Relaxed structures: BaMgGe

One point defect at a time was put into BaMgGe: Mg-on-Ge antisite; Ba vacancy; Mg interstitial. The perfect cell has 24 atoms. Its lattice was held, and the atoms relaxed.

BaMgGe (P213), relaxed in r2SCAN:
{"group": "P2_13", "cell": {"a": 7.266}, "sites": [["Ba", "4a", 0.0849, 0.0849, 0.0849], ["Ge", "4a", 0.1909, 0.3091, 0.6909], ["Mg", "4a", 0.1012, 0.6012, 0.8988]]}

BaMgGe (P213), relaxed in PBEsol:
{"group": "P2_13", "cell": {"a": 7.192}, "sites": [["Ba", "4a", 0.0848, 0.0848, 0.0848], ["Ge", "4a", 0.1939, 0.3061, 0.6939], ["Mg", "4a", 0.1001, 0.6001, 0.8999]]}

A neutral Ba vacancy in BaMgGe (P213), 24-atom cell, relaxed in r2SCAN:
{"group": "R3", "cell": {"a": 10.276, "c": 25.172}, "sites": [["Ba", "3a", 0, 0, 0.5465], ["Ba", "9b", 0.0428, 0.2735, 0.3195], ["Ba", "9b", 0.0501, 0.4385, 0.4831], ["Ge", "3a", 0, 0, 0.4069], ["Ge", "3a", 0, 0, 0.8945], ["Ge", "9b", 0.0394, 0.5833, 0.8679], ["Ge", "9b", 0.0453, 0.5894, 0.3639], ["Mg", "3a", 0, 0, 0.1952], ["Mg", "3a", 0, 0, 0.7018], ["Mg", "9b", 0.0971, 0.7009, 0.1013], ["Mg", "9b", 0.1097, 0.6965, 0.602]]}

A neutral Ba vacancy in BaMgGe (P213), 24-atom cell, relaxed in PBEsol:
{"group": "R3", "cell": {"a": 10.171, "c": 24.914}, "sites": [["Ba", "3a", 0, 0, 0.5468], ["Ba", "9b", 0.0463, 0.2742, 0.3195], ["Ba", "9b", 0.0478, 0.4358, 0.4829], ["Ge", "3a", 0, 0, 0.4057], ["Ge", "3a", 0, 0, 0.8905], ["Ge", "9b", 0.0374, 0.5808, 0.8687], ["Ge", "9b", 0.0405, 0.581, 0.3644], ["Mg", "3a", 0, 0, 0.1959], ["Mg", "3a", 0, 0, 0.7039], ["Mg", "9b", 0.097, 0.7018, 0.1012], ["Mg", "9b", 0.1128, 0.6972, 0.6016]]}

A neutral Mg interstitial in BaMgGe (P213), 24-atom cell, relaxed in r2SCAN:
25
Lattice="7.2664 0 7.2664 0 7.2664 7.2664 0 -7.2664 7.2664" pbc="T T T"
Ba 3.117 -0.493 4.132
Ge 1.425 2.224 5.016
Mg 0.793 4.403 6.419
Mg 0.883 -2.852 6.473
Ba 0.624 -6.451 7.799
Mg 4.136 -0.521 7.78
Ba 0.632 0.629 7.868
Ge 2.275 5.226 8.589
Ge 2.299 -2.259 8.663
Ba 6.427 -2.288 9.476
Ge 4.994 1.377 9.533
Mg 2.83 3.019 10.168
Mg 3.114 -4.28 10.292
Ba 3.097 -0.639 11.484
Mg 6.531 0.728 11.684
Mg 6.161 -4.226 11.828
Ge 1.409 2.203 12.224
Ge 5.944 -1.584 12.984
Ge 5.856 5.785 13.217
Ba 4.217 3.007 13.895
Ba 4.037 -4.151 14.178
Mg 4.461 -0.615 15.089
Ge 5.182 1.484 16.734
Ba 6.71 -3.107 17.545
Mg 6.694 0.361 18.805

A neutral Mg interstitial in BaMgGe (P213), 24-atom cell, relaxed in PBEsol:
25
Lattice="7.1921 0 7.1921 0 7.1921 7.1921 0 -7.1921 7.1921" pbc="T T T"
Ba 3.11 -0.482 4.075
Ge 1.445 2.175 4.994
Mg 0.889 -2.836 6.413
Mg 0.777 4.362 6.363
Mg 4.041 -0.458 7.641
Ba 0.576 -6.413 7.707
Ba 0.621 0.614 7.774
Ge 2.22 5.195 8.527
Ge 2.256 -2.205 8.604
Ba 6.293 -2.2 9.376
Ge 4.947 1.375 9.422
Mg 2.788 2.996 10.078
Mg 3.047 -4.236 10.167
Ba 3.081 -0.632 11.366
Mg 6.461 0.719 11.577
Mg 6.155 -4.237 11.691
Ge 1.461 2.113 12.163
Ge 5.859 -1.602 12.842
Ge 5.758 5.713 13.051
Ba 4.177 2.987 13.781
Ba 4.004 -4.079 14.042
Mg 4.39 -0.563 14.933
Ge 5.179 1.536 16.591
Ba 6.64 -3.102 17.369
Mg 6.716 0.275 18.546
